Relaxed structures: SiGe

A uniaxial stress strained SiGe along [0001]. Positive strain is tensile. The atoms and the rest of the lattice relaxed, so that the only stress is the imposed one.

SiGe (P-3m1), relaxed in rSCAN (VASP):
{"group": "P-3m1", "cell": {"a": 3.91, "c": 6.47}, "sites": [["Ge", "2d", "1/3", "2/3", 0.932], ["Si", "2d", "1/3", "2/3", 0.5583]]}

SiGe (P-3m1), +1.2% uniaxial strain along [0001], relaxed in r2SCAN (VASP):
{"group": "P-3m1", "cell": {"a": 3.901, "c": 6.537}, "sites": [["Ge", "2d", "1/3", "2/3", 0.9315], ["Si", "2d", "1/3", "2/3", 0.5594]]}

SiGe (P-3m1), +1.2% uniaxial strain along [0001], relaxed in PBEsol (Quantum ESPRESSO):
{"group": "P-3m1", "cell": {"a": 3.896, "c": 6.525}, "sites": [["Ge", "2d", "1/3", "2/3", 0.9313], ["Si", "2d", "1/3", "2/3", 0.5592]]}

SiGe (P-3m1), +1.2% uniaxial strain along [0001], relaxed in rSCAN (VASP):
{"group": "P-3m1", "cell": {"a": 3.904, "c": 6.548}, "sites": [["Ge", "2d", "1/3", "2/3", 0.9314], ["Si", "2d", "1/3", "2/3", 0.5591]]}

SiGe (P-3m1), +2.4% uniaxial strain along [0001], relaxed in r2SCAN (VASP):
{"group": "P-3m1", "cell": {"a": 3.896, "c": 6.615}, "sites": [["Ge", "2d", "1/3", "2/3", 0.9309], ["Si", "2d", "1/3", "2/3", 0.56]]}

SiGe (P-3m1), +2.4% uniaxial strain along [0001], relaxed in PBEsol (Quantum ESPRESSO):
{"group": "P-3m1", "cell": {"a": 3.89, "c": 6.603}, "sites": [["Ge", "2d", "1/3", "2/3", 0.9306], ["Si", "2d", "1/3", "2/3", 0.56]]}

SiGe (P-3m1), +2.4% uniaxial strain along [0001], relaxed in rSCAN (VASP):
{"group": "P-3m1", "cell": {"a": 3.899, "c": 6.625}, "sites": [["Ge", "2d", "1/3", "2/3", 0.9308], ["Si", "2d", "1/3", "2/3", 0.5597]]}

SiGe (P-3m1), +3.6% uniaxial strain along [0001], relaxed in r2SCAN (VASP):
{"group": "P-3m1", "cell": {"a": 3.891, "c": 6.692}, "sites": [["Ge", "2d", "1/3", "2/3", 0.9304], ["Si", "2d", "1/3", "2/3", 0.5605]]}

SiGe (P-3m1), +3.6% uniaxial strain along [0001], relaxed in PBEsol (Quantum ESPRESSO):
{"group": "P-3m1", "cell": {"a": 3.884, "c": 6.68}, "sites": [["Ge", "2d", "1/3", "2/3", 0.9298], ["Si", "2d", "1/3", "2/3", 0.5607]]}

SiGe (P-3m1), +3.6% uniaxial strain along [0001], relaxed in rSCAN (VASP):
{"group": "P-3m1", "cell": {"a": 3.895, "c": 6.703}, "sites": [["Ge", "2d", "1/3", "2/3", 0.9303], ["Si", "2d", "1/3", "2/3", 0.5603]]}

SiGe (P-3m1), +3.6% uniaxial strain along [0001], other dimensions held, relaxed in r2SCAN (VASP):
{"group": "P-3m1", "cell": {"a": 3.907, "c": 6.692}, "sites": [["Ge", "2d", "1/3", "2/3", 0.9307], ["Si", "2d", "1/3", "2/3", 0.5603]]}

SiGe (P-3m1), +3.6% uniaxial strain along [0001], other dimensions held, relaxed in PBEsol (Quantum ESPRESSO):
{"group": "P-3m1", "cell": {"a": 3.903, "c": 6.68}, "sites": [["Ge", "2d", "1/3", "2/3", 0.9303], ["Si", "2d", "1/3", "2/3", 0.5603]]}

SiGe (P-3m1), +3.6% uniaxial strain along [0001], other dimensions held, relaxed in rSCAN (VASP):
{"group": "P-3m1", "cell": {"a": 3.91, "c": 6.703}, "sites": [["Ge", "2d", "1/3", "2/3", 0.9306], ["Si", "2d", "1/3", "2/3", 0.5601]]}
